Relaxed structures: AlB2As3

In AlB2As3 at 4.5 GPa, every Al atom was replaced by Sc or In. Each began in the structure of AlB2As3, and the atoms and the lattice relaxed at 4.5 GPa within its symmetry.

AlB2As3 (P-3m1), at 4.5 GPa, relaxed in PBE+D3(BJ) (VASP):
{"group": "P-3m1", "cell": {"a": 3.342, "c": 18.652}, "sites": [["Al", "2c", 0, 0, 0.1411], ["As", "2d", "1/3", "2/3", 0.2848], ["As", "2d", "1/3", "2/3", 0.5842], ["As", "2d", "1/3", "2/3", 0.9416], ["B", "2c", 0, 0, 0.2533], ["B", "2c", 0, 0, 0.4536]]}

ScB2As3 (P-3m1), at 4.5 GPa, relaxed in PBE+D3(BJ) (VASP):
{"group": "P-3m1", "cell": {"a": 3.318, "c": 18.653}, "sites": [["As", "2d", "1/3", "2/3", 0.2637], ["As", "2d", "1/3", "2/3", 0.585], ["As", "2d", "1/3", "2/3", 0.9484], ["B", "2c", 0, 0, 0.2972], ["B", "2c", 0, 0, 0.4539], ["Sc", "2c", 0, 0, 0.1567]]}

InB2As3 (P-3m1), at 4.5 GPa, relaxed in PBE+D3(BJ) (VASP):
{"group": "P-3m1", "cell": {"a": 3.328, "c": 20.207}, "sites": [["As", "2d", "1/3", "2/3", 0.3002], ["As", "2d", "1/3", "2/3", 0.5776], ["As", "2d", "1/3", "2/3", 0.9601], ["B", "2c", 0, 0, 0.2718], ["B", "2c", 0, 0, 0.4572], ["In", "2c", 0, 0, 0.1551]]}
